Cd3Pb4S3Se4 (R3m)

This crystal was derived from Mg3Pb4S3Se4 (R3m; itself made from PbSe by substitution) by replacing Mg by Cd.

Method
Structure relaxed by PBEsol in the program VASP. Also run on that structure: the hybrid HSE06 (VASP) and r2SCAN (VASP). Relaxed separately: the machine-learned potential SevenNet-0.

Computing times, on virtual CPUs of a shared Intel Xeon server
Method | k-points | One run
PBEsol (VASP) | 7×7×7 | 3.5 min on 8 CPUs
r2SCAN (VASP) | 7×7×7 | 6.3 min on 16 CPUs
mBEEF (VASP) | 7×7×7 | 3.2 min on 12 CPUs
HSE06 (VASP) | 4×4×4 | 44 min on 16 CPUs
SevenNet-0 | n/a | under 1 s on 1 CPU
One run is the wall time to compute the 14-atom cell from scratch, at fixed geometry with those k-points, plus any analysis of its bands, orbitals and charges, which differs between methods.

A machine-learned potential finds that this structure, once disturbed, distorts and gains at least 46 meV per atom. Spin-orbit coupling is left out of the properties listed below, though the crystal holds Pb. The formation energy's elemental references include the S8 molecule.

Structure
The crystal is trigonal, R3m (No. 160, hexagonal axes), with a = 4.102 Å, c = 70.517 Å. Its sites are Cd 3a (0, 0, 0.9988), 3a (0, 0, 0.8528), 3a (0, 0, 0.1447); S 3a (0, 0, 0.6458), 3a (0, 0, 0.4991), 3a (0, 0, 0.7918); Se 3a (0, 0, 0.9278), 3a (0, 0, 0.2082), 3a (0, 0, 0.0740), 3a (0, 0, 0.3543); Pb 3a (0, 0, 0.2872), 3a (0, 0, 0.5679), 3a (0, 0, 0.4335), 3a (0, 0, 0.7141).

Properties
Property | Method and value
Band gap (eV) | PBEsol gives 0.42, HSE06 gives 1.02, r2SCAN gives 0.74
Formation energy (eV/atom) | PBEsol gives −0.508, SevenNet-0 gives −0.520
Volume per atom (Å³) | PBEsol gives 24.46, SevenNet-0 gives 25.78
Harmonic-mean electron mass (m_e) | PBEsol gives 0.202
Harmonic-mean hole mass (m_e) | PBEsol gives 0.42

In PBEsol the gap is indirect; the valence edge is mainly Se p and S p; the conduction edge is mainly Cd s and Pb p.

Stability
At 0 K, SevenNet-0 finds a vibration that is very soft or unstable.